Relaxed structures from a DFT study of interstitial Li in TeO2 (P41212)

They can include metastable forms and reference structures, such as a clean host or a free molecule. Learned potentials proposed many of the starting structures, and made any amorphous part.

A periodic cell (LiO32Te16, charge +1), relaxed in r2SCAN:
49
Lattice="-9.6885 0 0 0 -9.6885 0 -4.8443 -4.8443 7.7035" pbc="T T T"
O -8.053 -6.079 0.506
O -3.034 -1.176 0.454
O -8.007 -1.148 0.503
O -3.308 -6.079 0.625
Li -5.04 -6.968 1.01
O -9.178 -8.465 1.426
O -4.108 -8.525 1.382
O -9.008 -3.602 1.385
O -4.225 -3.468 1.36
Te -7.642 -7.249 1.924
Te -7.442 -2.276 1.901
Te -2.566 -2.282 1.933
Te -2.429 -7.076 1.957
O -6.178 -10.336 2.413
O -6.013 -5.722 2.38
O -11.026 -5.413 2.418
O -10.999 -10.388 2.454
O -8.577 -11.483 3.33
O -3.737 -11.436 3.299
O -8.673 -6.608 3.34
O -3.617 -6.676 3.374
Te -9.834 -9.849 3.832
Te -5.012 -9.833 3.802
Te -4.954 -5.017 3.764
Te -9.881 -4.91 3.857
O -11.419 -8.496 4.319
O -6.589 -8.476 4.313
O -6.582 -3.73 4.266
O -11.428 -3.608 4.376
O -5.567 -10.954 5.214
O -5.436 -6.072 5.248
O -10.461 -6.043 5.233
O -10.356 -10.899 5.301
Te -7.122 -12.293 5.691
Te -12.036 -7.376 5.694
Te -7.075 -7.341 5.727
Te -11.955 -12.21 5.834
O -8.418 -4.242 6.215
O -13.217 -9.04 6.272
O -8.375 -8.92 6.261
O -13.213 -4.138 6.326
O -6.003 -12.815 7.114
O -5.947 -7.896 7.136
O -10.854 -7.844 7.121
O -10.783 -12.755 7.221
Te -14.431 -14.424 7.627
Te -14.418 -9.519 7.647
Te -9.617 -9.344 7.595
Te -9.469 -4.825 7.669

A periodic cell (LiO32Te16, charge -1), relaxed in r2SCAN:
49
Lattice="-9.6885 0 0 0 -9.6885 0 -4.8443 -4.8443 7.7035" pbc="T T T"
Te -9.423 -4.877 0.029
Te -0.046 -0.03 0.021
O -8.022 -1.302 0.373
Li -7.696 -8.202 0.502
O -3.168 -6.048 0.501
O -3.107 -1.152 0.461
O -8.103 -6.248 0.637
O -4.04 -3.542 1.23
O -4.174 -8.457 1.39
O -8.91 -3.716 1.438
O -9.138 -8.824 1.616
O -6.137 -4.825 1.655
Te -7.417 -2.323 1.835
Te -2.572 -7.138 1.909
Te -2.593 -2.313 1.883
Te -6.888 -6.481 2.271
O -6.205 -10.273 2.431
O -10.925 -5.541 2.419
O -11.137 -10.32 2.461
O -8.643 -11.465 3.166
O -3.811 -11.513 3.241
O -3.724 -6.66 3.31
O -8.396 -6.314 3.439
Te -9.768 -9.785 3.614
Te -5.004 -9.86 3.816
Te -9.857 -4.907 3.84
Te -5.082 -5.098 3.986
O -11.379 -8.494 4.334
O -11.596 -3.727 4.335
O -6.433 -8.401 4.389
O -6.686 -3.741 4.4
O -10.345 -11.014 5.087
O -5.568 -10.985 5.225
O -10.386 -6.048 5.242
Te -11.88 -12.109 5.642
O -5.248 -6.063 5.63
Te -11.958 -7.402 5.734
Te -7.183 -12.266 5.793
Te -7.075 -7.448 5.89
O -8.356 -8.95 6.189
O -8.469 -4.179 6.253
O -13.125 -9.095 6.351
O -13.342 -13.681 6.643
O -10.858 -12.779 7.109
O -10.771 -7.853 7.142
O -6.141 -12.838 7.251
O -5.996 -8.057 7.296
Te -9.579 -9.505 7.605
Te -9.549 -14.423 7.682

A periodic cell (LiO32Te16, atomic moments summing to 0.7 μB), relaxed in r2SCAN:
49
Lattice="-9.6885 0 0 0 -9.6885 0 -4.8443 -4.8443 7.7035" pbc="T T T"
O -7.991 -5.981 0.332
O -2.937 -1.143 0.445
O -3.126 -5.998 0.505
O -8.019 -1.234 0.505
Li -7.122 -9.342 0.926
O -8.806 -8.445 1.32
O -4.114 -3.48 1.298
O -4.074 -8.477 1.368
O -9.015 -3.64 1.409
Te -2.547 -7.09 1.929
Te -7.31 -6.8 1.891
Te -7.48 -2.389 1.905
Te -2.563 -2.295 1.938
O -6.193 -5.156 2.054
O -6.206 -10.243 2.399
O -10.998 -10.342 2.489
O -11.042 -5.441 2.459
O -3.787 -11.397 3.228
O -8.535 -6.384 3.249
O -8.574 -11.507 3.328
O -3.757 -6.695 3.307
Te -5 -9.757 3.766
Te -9.845 -9.852 3.886
Te -5.142 -5.099 3.886
Te -9.895 -4.887 3.85
O -6.652 -3.651 4.315
O -11.41 -8.525 4.391
O -6.48 -8.359 4.375
O -11.537 -3.685 4.378
O -5.56 -10.89 5.177
O -10.336 -6.073 5.247
O -10.362 -10.993 5.29
Te -7.13 -12.172 5.701
O -5.449 -5.986 5.682
Te -12.043 -12.299 5.833
Te -11.975 -7.359 5.756
Te -7.088 -7.325 5.825
O -8.417 -8.952 6.219
O -13.356 -8.9 6.234
O -8.371 -4.137 6.231
O -13.281 -4.183 6.324
O -5.984 -12.704 7.122
O -10.928 -12.95 7.227
O -10.887 -7.919 7.187
O -6.087 -7.992 7.293
Te -14.443 -9.532 7.629
Te -9.368 -14.48 7.665
Te -4.841 -14.318 7.678
Te -9.533 -9.5 7.651

A periodic cell (LiO32Te16, charge +1), relaxed in r2SCAN:
49
Lattice="-9.6885 0 0 0 -9.6885 0 -4.8443 -4.8443 7.7035" pbc="T T T"
Te -9.51 -0.015 0.021
O -7.915 -1.181 0.506
O -3.237 -6.063 0.561
O -3.201 -1.144 0.553
O -8.19 -6.083 0.663
Li -9.902 -6.997 0.897
O -9.01 -8.526 1.414
O -4.218 -3.592 1.43
O -9.112 -3.466 1.411
O -4.362 -8.452 1.465
Te -2.635 -2.288 1.94
Te -2.806 -7.238 1.969
Te -7.322 -7.092 1.993
Te -7.44 -2.29 1.984
O -11.036 -10.359 2.444
O -10.889 -5.727 2.413
O -6.201 -5.443 2.447
O -6.173 -10.403 2.487
O -3.748 -11.484 3.381
O -8.599 -11.438 3.355
O -8.483 -6.68 3.429
O -3.835 -6.599 3.392
Te -9.837 -5.035 3.811
Te -5.029 -9.866 3.888
Te -9.899 -9.847 3.853
Te -5.076 -4.932 3.899
O -11.474 -3.77 4.328
O -11.491 -8.509 4.36
O -6.625 -8.532 4.379
O -6.652 -3.65 4.418
O -10.453 -10.983 5.252
O -5.548 -10.944 5.333
O -10.316 -6.118 5.279
O -5.65 -6.079 5.266
Te -12.014 -12.313 5.737
Te -7.241 -7.391 5.733
Te -11.96 -7.354 5.766
Te -7.178 -12.239 5.864
O -8.424 -9.044 6.32
O -13.287 -8.919 6.303
O -13.327 -4.251 6.264
O -8.442 -4.148 6.354
O -10.908 -12.826 7.173
O -10.849 -7.918 7.183
O -6.067 -7.841 7.181
O -6.026 -12.788 7.265
Te -4.827 -9.335 7.648
Te -9.63 -14.425 7.692
Te -9.614 -9.53 7.701

A periodic cell (LiO32Te16, charge +1), relaxed in r2SCAN:
49
Lattice="-9.6885 0 0 0 -9.6885 0 -4.8443 -4.8443 7.7035" pbc="T T T"
Li -7.169 -9.386 0.439
O -7.951 -5.981 0.514
O -3.124 -6.027 0.49
O -8.081 -1.308 0.493
O -2.985 -1.22 0.46
O -8.902 -8.544 1.354
O -4.057 -8.498 1.39
O -4.138 -3.586 1.4
O -9.068 -3.641 1.452
Te -2.561 -7.083 1.949
Te -7.501 -2.376 1.931
Te -7.416 -6.999 1.999
Te -2.564 -2.323 1.973
O -6.222 -10.292 2.338
O -11.013 -10.364 2.473
O -11.076 -5.429 2.472
O -6.189 -5.434 2.491
O -3.792 -11.418 3.261
O -8.665 -6.556 3.321
O -3.795 -6.628 3.299
O -8.584 -11.497 3.368
Te -5.05 -9.78 3.733
Te -9.863 -9.834 3.863
Te -4.979 -4.967 3.874
Te -9.911 -4.924 3.865
O -6.626 -8.444 4.289
O -11.53 -3.612 4.337
O -11.422 -8.509 4.367
O -6.533 -3.613 4.354
O -5.582 -10.858 5.193
O -10.394 -10.946 5.307
O -5.544 -6.052 5.299
O -10.411 -6.026 5.297
Te -7.111 -12.17 5.729
Te -11.982 -12.214 5.807
Te -11.989 -7.419 5.8
Te -7.142 -7.414 5.776
O -13.231 -9.022 6.304
O -8.407 -9.033 6.264
O -8.267 -4.188 6.266
O -13.247 -4.229 6.396
O -10.874 -12.91 7.162
O -5.941 -12.664 7.162
O -5.98 -7.975 7.15
O -10.816 -7.928 7.186
Te -9.328 -14.495 7.672
Te -4.904 -14.329 7.655
Te -14.409 -9.556 7.672
Te -9.538 -9.542 7.687

A periodic cell (LiO32Te16, charge -1), relaxed in r2SCAN:
49
Lattice="-9.6885 0 0 0 -9.6885 0 -4.8443 -4.8443 7.7035" pbc="T T T"
Te -9.55 -9.492 0.007
Te -8.973 -4.311 0.067
O -7.703 -5.947 0.464
O -3.026 -5.9 0.531
O -3.115 -1.099 0.572
O -8.14 -1.121 0.717
O -4.142 -8.321 1.331
O -9.035 -8.274 1.357
O -4.254 -3.5 1.375
Te -7.374 -7.104 1.929
Te -2.483 -7.06 1.926
O -9.139 -3.603 2.033
Te -2.598 -2.27 1.952
Te -7.482 -2.282 2.063
O -10.846 -10.435 2.423
O -6.142 -10.391 2.457
O -11.041 -5.45 2.499
O -6.064 -5.51 2.454
O -3.688 -6.598 3.329
O -8.536 -6.502 3.269
O -3.688 -11.398 3.388
O -8.414 -11.346 3.608
Te -9.791 -9.767 3.835
Te -4.921 -4.953 3.82
Te -4.989 -9.757 3.866
Te -9.857 -4.905 3.864
O -11.308 -8.323 4.051
O -6.605 -8.348 4.313
O -6.561 -3.642 4.303
O -11.434 -3.518 4.306
O -10.523 -6.039 5.247
O -5.702 -10.799 5.274
O -10.441 -10.743 5.312
O -5.489 -6.007 5.277
O -13.199 -9.236 5.618
Te -12.051 -7.521 5.61
Te -7.176 -12.279 5.735
Te -7.116 -7.235 5.739
Te -11.991 -12.186 5.785
O -8.307 -9.008 6.343
O -13.196 -4.167 6.324
O -8.363 -4.243 6.285
O -10.786 -8.058 6.939
O -10.768 -12.755 7.099
O -5.979 -12.752 7.107
Li -6.63 -9.751 7.119
O -6.034 -7.865 7.124
Te -9.543 -14.357 7.702
Te -9.597 -9.494 7.651

A periodic cell (LiO32Te16, charge -1), relaxed in r2SCAN:
49
Lattice="-9.6885 0 0 0 -9.6885 0 -4.8443 -4.8443 7.7035" pbc="T T T"
Te -4.679 -4.707 0.036
Te -4.701 -9.553 0.064
Te -9.606 -4.763 0.054
O -8.078 -6.159 0.307
O -7.933 -1.326 0.424
O -3.095 -1.143 0.518
O -3.094 -6.075 0.558
O -8.753 -8.519 1.357
O -4.075 -3.549 1.389
O -4.135 -8.461 1.493
O -8.923 -3.745 1.49
Te -7.398 -7.116 1.801
O -6.132 -5.256 1.859
Te -7.384 -2.317 1.933
Te -2.564 -2.292 1.939
Te -2.546 -7.167 1.992
O -11.016 -10.293 2.509
O -6.142 -10.317 2.466
O -11.087 -5.425 2.563
O -8.656 -6.574 3.148
O -3.725 -11.481 3.325
O -8.588 -11.426 3.255
O -3.65 -6.669 3.413
Te -5.56 -5.279 3.816
Te -9.749 -5.03 3.845
Te -4.971 -9.865 3.88
Te -9.815 -9.826 3.863
O -6.902 -3.716 4.316
Li -3.022 -4.969 4.362
O -11.403 -3.647 4.446
O -11.444 -8.641 4.501
O -6.428 -8.538 4.553
O -5.512 -11.072 5.226
O -10.391 -6.117 5.244
O -10.261 -11.011 5.266
Te -7.164 -12.254 5.79
Te -11.927 -12.183 5.841
Te -12.003 -7.482 5.866
Te -6.996 -7.357 5.919
O -5.276 -6.08 5.912
O -13.376 -8.978 6.33
O -8.4 -8.866 6.323
O -13.135 -4.197 6.278
O -8.475 -4.137 6.341
O -5.988 -12.895 7.104
O -10.837 -12.727 7.293
O -10.889 -7.986 7.291
O -6.098 -8.05 7.459
Te -14.354 -4.814 7.612

A periodic cell (LiO32Te16, atomic moments summing to 0.7 μB), relaxed in r2SCAN:
49
Lattice="-9.6885 0 0 0 -9.6885 0 -4.8443 -4.8443 7.7035" pbc="T T T"
Te -9.51 -9.52 0.008
Te -4.697 -9.52 0.016
Te -9.128 -4.489 0.053
O -7.754 -5.955 0.475
O -3.034 -5.881 0.494
O -8.077 -1.213 0.626
O -3.107 -1.109 0.557
O -4.115 -8.327 1.34
O -8.981 -8.339 1.383
O -4.257 -3.499 1.415
Te -7.357 -7.104 1.945
Te -2.489 -7.041 1.886
O -8.972 -3.613 1.88
Te -2.607 -2.246 1.974
Te -7.398 -2.245 2.06
O -10.88 -10.414 2.442
O -6.142 -10.251 2.434
O -6.071 -5.498 2.453
O -11 -5.444 2.478
O -3.674 -6.569 3.3
O -8.532 -6.517 3.283
O -3.728 -11.368 3.385
O -8.418 -11.351 3.541
Te -9.798 -9.772 3.844
Te -4.908 -4.948 3.808
Te -5.028 -9.721 3.879
Te -9.832 -4.924 3.855
O -11.34 -8.36 4.14
O -6.634 -8.329 4.291
O -6.559 -3.664 4.316
O -11.426 -3.568 4.328
O -10.411 -10.793 5.304
O -5.744 -10.763 5.278
O -10.413 -6.07 5.261
O -5.451 -6.025 5.267
Te -12 -7.418 5.635
Te -7.095 -7.189 5.723
Te -7.19 -12.337 5.761
Te -11.963 -12.203 5.789
O -13.158 -9.139 5.873
O -8.41 -8.919 6.325
O -8.376 -4.263 6.273
O -13.178 -4.17 6.323
Li -6.797 -9.761 6.908
O -10.759 -12.754 7.128
O -5.975 -12.79 7.123
O -10.907 -7.987 7.096
O -6.037 -7.948 7.068
Te -9.632 -9.449 7.675

A periodic cell (LiO64Te32, charge +1), relaxed in r2SCAN:
97
Lattice="0 9.6885 -7.7035 9.6885 0 -7.7035 -9.6885 0 -7.7035" pbc="T T T"
O -1.293 9.012 -20.65
O 1.138 7.936 -19.753
Te 4.666 9.565 -19.273
Te -0.169 9.547 -19.233
O -1.737 6.003 -18.75
O 4.116 8.435 -17.866
O -0.691 8.421 -17.823
Te 2.503 7.177 -17.388
Te -2.295 7.115 -17.336
O -3.57 5.503 -16.828
O 1.285 5.526 -16.786
O -1.163 6.605 -15.914
O 3.667 6.701 -15.946
Te 4.913 5.201 -15.479
Te -4.699 4.978 -15.414
Te 0.106 5.011 -15.402
O -3.106 3.685 -14.898
O -3.073 8.485 -14.912
O 1.721 8.548 -14.897
O -7.984 8.55 -14.878
O 6.62 8.577 -14.903
O 1.651 3.635 -14.84
O -4.171 6.11 -13.998
O 0.662 6.118 -13.984
O 5.46 6.226 -14.016
O 0.512 1.234 -13.939
Te -2.589 2.576 -13.467
Te -7.434 7.413 -13.482
Te 2.262 7.426 -13.484
Te 7.124 7.445 -13.478
Te 2.054 2.445 -13.439
Te -2.57 7.379 -13.45
O 3.683 3.954 -12.998
O -6.144 4.178 -12.958
O -1.329 4.214 -12.954
O -6.151 9.031 -12.977
O 3.543 9.035 -12.954
O -1.273 9.002 -12.946
O -3.727 3.106 -12.057
O 1.143 7.932 -12.058
O -3.723 7.954 -12.086
O 5.994 7.96 -12.062
O 6.085 3.014 -11.998
O 1.046 3.073 -12.001
Te 4.718 4.631 -11.574
Te -4.999 4.708 -11.563
Te -0.121 9.559 -11.565
Te -0.216 4.737 -11.528
Te 9.564 4.716 -11.529
Te 4.692 9.542 -11.547
O 3.111 5.937 -11.087
O -1.758 6.087 -11.064
O -6.57 1.173 -10.966
O -1.754 1.175 -11.025
O 3.056 1.16 -11.048
O -6.626 6.019 -11.047
O 4.168 8.383 -10.158
O 4.19 3.546 -10.13
O -5.519 3.629 -10.109
O -0.791 3.644 -10.107
O 9.013 3.592 -10.135
O -0.62 8.456 -10.112
Te 2.58 7.079 -9.672
Te -7.097 2.304 -9.562
Te -2.322 2.268 -9.6
Te 2.555 2.285 -9.62
Te 7.396 2.276 -9.627
Te -2.248 7.215 -9.627
O -3.568 0.605 -9.113
O 1.239 0.697 -9.115
O 6.092 0.688 -9.132
O 1.268 5.49 -9.132
O -3.557 5.611 -9.126
O -8.403 0.712 -9.044
O 3.666 1.736 -8.2
O 8.517 1.728 -8.213
O -1.176 1.779 -8.188
O -1.138 6.625 -8.228
O 3.687 6.571 -8.237
O -5.948 1.792 -8.145
Te -4.648 0.006 -7.69
Te -9.598 0.115 -7.726
Te 0.124 0.156 -7.696
Te 4.984 0.158 -7.7
Te 0.143 4.994 -7.71
O 1.725 3.685 -7.188
O -3.285 3.595 -7.047
Li -5.04 2.736 -6.671
O -4.138 1.145 -6.272
O 0.654 1.273 -6.273
O 5.507 1.285 -6.285
O 0.666 6.116 -6.289
Te 2.262 2.571 -5.766
Te -2.422 2.587 -5.709
O -1.268 4.202 -5.267
O 1.126 3.101 -4.356
O -1.719 1.155 -3.329

A periodic cell (LiO64Te32, charge -1), relaxed in r2SCAN:
97
Lattice="0 9.6885 -7.7035 9.6885 0 -7.7035 -9.6885 0 -7.7035" pbc="T T T"
O -1.272 9.023 -20.637
O 1.118 7.962 -19.773
Te -0.135 9.547 -19.241
Te 4.651 9.567 -19.211
O -1.786 6.048 -18.771
O -0.699 8.464 -17.816
O 3.927 8.53 -17.818
Te 2.417 7.003 -17.355
Te -2.314 7.098 -17.306
O 1.233 5.397 -16.871
O -3.551 5.498 -16.734
Li 3.015 9.567 -16.061
O 3.623 6.526 -15.997
O -1.122 6.575 -15.948
Te 0.104 4.926 -15.41
Te -4.757 4.994 -15.359
O 1.731 3.658 -14.925
O -7.879 8.523 -14.906
O -3.14 8.511 -14.863
O 1.803 8.561 -14.896
O 6.831 8.591 -14.924
O -3.311 3.668 -14.699
O 0.724 6.095 -14.081
O 5.53 6.203 -14.088
O 0.683 1.246 -14.047
O -4.272 6.142 -13.943
Te 2.258 2.534 -13.505
Te -7.391 7.419 -13.462
Te 2.329 7.404 -13.496
Te 7.171 7.414 -13.474
Te -2.626 7.39 -13.441
Te -2.704 2.505 -13.344
O -1.243 4.197 -13.022
O 3.595 4.181 -12.986
O -6.165 8.976 -12.952
O -1.269 8.952 -13.01
O -6.033 4.053 -12.938
O 3.499 9.011 -12.87
O 1.146 3.114 -12.108
O 1.123 7.832 -12.115
O 5.986 7.96 -12.129
O 5.999 3.07 -12.041
O -3.714 7.946 -12
O -3.545 3.272 -11.812
Te -0.162 4.735 -11.603
Te 4.709 4.733 -11.587
Te -0.106 9.511 -11.638
Te -4.996 4.728 -11.507
Te 9.518 4.679 -11.536
Te 4.704 9.581 -11.549
O -6.557 1.239 -11.068
O -1.796 1.193 -11.059
O 3.058 1.288 -11.097
O -6.695 5.997 -11.122
O -1.752 6.037 -11.094
O 3.14 6.009 -11.058
O -0.715 3.598 -10.194
O -0.722 8.474 -10.181
O 4.174 3.631 -10.143
O 8.944 3.639 -10.114
O -5.584 3.657 -10.076
O 4.115 8.406 -10.107
O 6.266 0.344 -9.691
Te 7.354 2.035 -9.735
Te 2.568 2.442 -9.687
Te -2.287 7.143 -9.659
Te -7.158 2.277 -9.619
Te -2.292 2.333 -9.649
Te 2.595 7.156 -9.642
O -3.581 5.493 -9.155
O -8.324 0.582 -9.149
O 1.304 0.657 -9.069
O 1.3 5.468 -9.111
O -3.531 0.692 -9.05
O 8.612 1.573 -8.401
O -1.088 1.784 -8.275
O 3.638 1.763 -8.318
O -1.139 6.58 -8.28
O -5.998 1.769 -8.223
O 3.688 6.615 -8.211
Te -9.501 0.079 -7.754
Te -4.715 0.16 -7.696
Te 0.058 0.193 -7.732
Te -4.696 4.988 -7.724
Te 0.148 4.993 -7.712
Te 5.549 0.471 -7.636
O -3.108 3.718 -7.165
O 1.747 3.708 -7.134
O -4.212 1.278 -6.276
O 0.605 1.266 -6.281
O 0.628 6.147 -6.312
Te 2.27 2.544 -5.754
Te -2.566 2.566 -5.767
O 5.38 1.242 -5.631
O -1.294 4.137 -5.255
O 1.164 3.101 -4.33
O -1.537 1.296 -3.587

A periodic cell (LiO64Te32, atomic moments summing to 0.7 μB), relaxed in r2SCAN:
97
Lattice="0 9.6885 -7.7035 9.6885 0 -7.7035 -9.6885 0 -7.7035" pbc="T T T"
O -1.283 9.013 -20.635
O 1.116 7.944 -19.77
Te -0.143 9.541 -19.233
Te 4.609 9.574 -19.224
O -1.775 6.026 -18.767
O -0.709 8.44 -17.821
O 3.9 8.543 -17.819
Te 2.403 6.959 -17.366
Te -2.309 7.092 -17.308
O 1.215 5.377 -16.871
O -3.545 5.474 -16.761
Li 2.873 9.538 -16.214
O 3.612 6.517 -15.997
O -1.134 6.575 -15.935
Te 0.095 4.933 -15.386
Te -4.726 4.971 -15.373
O 1.717 3.673 -14.912
O -7.925 8.523 -14.914
O -3.148 8.525 -14.858
O 1.781 8.581 -14.912
O 6.778 8.581 -14.905
O -3.239 3.592 -14.789
O 0.713 6.114 -14.069
O 5.519 6.203 -14.07
O 0.675 1.256 -14.012
O -4.224 6.096 -13.952
Te 2.25 2.55 -13.491
Te -7.416 7.419 -13.475
Te 2.314 7.428 -13.509
Te -2.585 2.548 -13.361
Te -2.623 7.417 -13.429
Te 7.171 7.402 -13.448
O -6.028 4.041 -12.964
O 3.584 4.186 -12.981
O -1.257 4.263 -13.018
O -6.18 9.015 -12.965
O -1.292 8.988 -12.977
O 3.541 9.018 -12.914
O 1.125 3.136 -12.102
O 1.13 7.887 -12.119
O 5.99 7.938 -12.096
O 5.99 3.097 -12.046
O -3.756 7.964 -12.015
O -3.549 3.222 -11.871
Te 4.701 4.737 -11.587
Te -0.163 4.76 -11.58
Te -0.117 9.529 -11.605
Te -4.988 4.703 -11.54
Te 9.524 4.679 -11.546
Te 4.702 9.557 -11.537
O 3.013 1.283 -11.12
O -6.685 5.959 -11.125
O 3.117 6.004 -11.057
O -1.76 6.057 -11.082
O -6.568 1.191 -11.049
O -1.774 1.187 -11.034
O -0.73 3.622 -10.184
O -0.703 8.466 -10.159
O -5.541 3.618 -10.102
O 4.161 3.617 -10.145
O 8.97 3.603 -10.123
O 4.142 8.399 -10.12
Te 7.388 2.16 -9.705
Te 2.551 2.446 -9.704
Te -7.138 2.288 -9.626
Te -2.311 2.329 -9.643
Te -2.284 7.147 -9.637
Te 2.585 7.138 -9.635
O 6.284 0.438 -9.479
O -8.389 0.654 -9.128
O -3.556 0.69 -9.067
O 1.217 0.671 -9.105
O -3.578 5.513 -9.143
O 1.289 5.485 -9.117
O 3.6 1.687 -8.351
O 8.524 1.659 -8.279
O -1.138 6.591 -8.251
O -6.007 1.771 -8.214
O -1.137 1.803 -8.238
O 3.695 6.59 -8.215
Te -9.528 0.117 -7.728
Te -4.724 0.165 -7.687
Te 0.016 0.208 -7.725
Te -4.691 4.989 -7.716
Te 0.143 4.993 -7.712
Te 5.408 0.318 -7.638
O -3.107 3.721 -7.166
O 1.757 3.701 -7.171
O -4.212 1.286 -6.269
O 0.596 1.282 -6.287
O 0.647 6.128 -6.299
O 5.545 1.219 -5.796
Te 2.26 2.537 -5.782
Te -2.578 2.571 -5.765
O -1.29 4.149 -5.26
O 1.166 3.103 -4.354
O -1.606 1.266 -3.51

A periodic cell (LiO64Te32, charge +1), relaxed in r2SCAN:
97
Lattice="0 9.6885 -7.7035 9.6885 0 -7.7035 -9.6885 0 -7.7035" pbc="T T T"
O -1.279 9.028 -20.666
O 1.176 7.971 -19.765
Te -0.143 9.543 -19.253
Te 4.694 9.542 -19.241
O -0.663 8.377 -17.867
O 4.169 8.414 -17.833
Te -2.252 7.074 -17.381
Te 2.565 7.109 -17.342
O -3.564 5.483 -16.842
O 1.286 5.498 -16.834
O -1.144 6.566 -15.945
O 3.696 6.595 -15.922
Te -4.689 4.992 -15.419
Te 0.159 4.976 -15.418
Te 4.971 5.004 -15.406
Te 0.219 9.676 -15.398
O -3.106 3.683 -14.896
O 1.752 3.685 -14.9
O -3.124 8.549 -14.882
O 1.796 8.482 -14.911
O 6.579 8.55 -14.897
O -7.898 8.579 -14.908
O 0.674 1.285 -13.995
O -4.166 6.114 -13.998
O 0.688 6.11 -14.005
O 5.518 6.116 -13.988
Te -2.57 2.569 -13.475
Te 2.269 2.571 -13.474
Te -7.394 7.449 -13.483
Te -2.574 7.408 -13.489
Te 2.297 7.371 -13.451
Te 7.12 7.425 -13.486
O -6.097 4.194 -12.977
O -1.281 4.17 -12.964
O 3.537 4.205 -12.96
O -6.113 9.008 -12.959
O -1.284 9.021 -12.985
O 3.59 8.993 -12.95
O -3.704 3.098 -12.064
O 1.133 3.103 -12.062
O -3.684 7.935 -12.054
O 1.144 7.948 -12.089
O 6.007 7.932 -12.058
O 5.918 3.072 -12.007
Te -0.143 4.7 -11.564
Te -0.161 9.561 -11.576
Te 4.738 9.556 -11.567
Te -4.956 4.711 -11.536
Te 4.65 4.731 -11.535
O 7.968 5.932 -11.091
O -6.57 5.998 -11.055
O 3.103 6.079 -11.067
O -6.551 1.148 -11.033
O -1.727 1.161 -10.98
O 3.104 1.163 -11.037
O -1.769 6.012 -11.049
O -0.711 8.427 -10.172
O 9.046 3.539 -10.139
O -5.507 3.587 -10.141
O -0.663 3.615 -10.115
O 4.07 3.63 -10.119
O 4.24 8.449 -10.118
Te -2.33 7.178 -9.695
Te -7.124 2.272 -9.63
Te -2.25 2.292 -9.575
Te 2.539 2.261 -9.616
Te 7.413 2.28 -9.627
Te 2.613 7.212 -9.633
O 1.29 0.593 -9.12
O -8.431 0.685 -9.139
O -3.555 0.706 -9.055
O 6.097 0.691 -9.121
O -3.542 5.526 -9.087
O 1.298 5.616 -9.127
O -6.007 1.725 -8.214
O 8.522 1.732 -8.205
O -1.103 1.774 -8.162
O 3.684 1.772 -8.201
O 3.721 6.621 -8.233
O -1.167 6.71 -8.247
Te 0.076 5.214 -7.776
Te -4.742 0.115 -7.724
Te -9.537 0.155 -7.705
Te 4.983 0.152 -7.7
O -3.166 3.637 -7.142
O 1.572 3.595 -7.052
Li -0.169 2.718 -6.778
O 0.712 1.146 -6.286
O 5.51 1.271 -6.278
O 0.622 6.236 -6.311
O -4.31 1.239 -6.245
Te -2.755 2.447 -5.74
Te 2.428 2.584 -5.713
O -1.147 3.954 -5.305
O 1.261 3.012 -4.287
Te -0.112 4.624 -3.877
O -1.773 1.149 -3.347

A periodic cell (LiO32Te16, charge -1), relaxed in r2SCAN:
49
Lattice="-9.6885 0 0 0 -9.6885 0 -4.8443 -4.8443 7.7035" pbc="T T T"
Te -9.609 -9.6 0.066
O -7.723 -5.927 0.289
O -2.996 -6.017 0.415
O -7.993 -1.248 0.476
O -3.218 -1.284 0.555
O -4.205 -8.475 1.326
Te -6.333 -6.734 1.377
O -8.931 -3.668 1.403
O -4.216 -3.738 1.402
O -9.127 -8.616 1.534
Te -2.553 -7.115 1.917
Te -2.681 -2.39 2.015
Te -7.485 -2.314 1.953
O -11.237 -10.395 2.547
O -6.327 -10.256 2.54
O -10.932 -5.683 2.518
O -6.431 -5.305 2.802
Li -7.856 -8.241 2.886
O -3.891 -6.533 3.11
O -3.967 -11.573 3.289
O -8.718 -11.498 3.279
Te -9.979 -9.852 3.827
O -8.649 -6.831 3.833
Te -5.074 -9.812 3.874
Te -9.67 -5.287 3.921
Te -4.982 -4.86 3.937
O -11.435 -8.391 4.347
O -6.516 -8.407 4.337
O -11.575 -3.596 4.27
O -6.531 -3.596 4.516
O -10.479 -10.902 5.289
O -5.36 -6.081 5.305
O -5.635 -10.843 5.357
O -10.56 -5.934 5.481
Te -12.112 -12.273 5.72
Te -12.037 -7.382 5.835
Te -7.049 -7.338 5.823
Te -7.185 -12.227 5.91
O -13.31 -9.009 6.177
O -8.347 -8.839 6.173
O -8.398 -4.259 6.32
O -13.346 -4.151 6.349
O -10.9 -12.858 7.09
O -5.943 -8.056 7.208
O -10.932 -7.99 7.241
O -6.049 -12.764 7.301
Te -9.481 -9.572 7.552
Te -14.295 -9.617 7.669
Te -9.574 -4.834 7.681
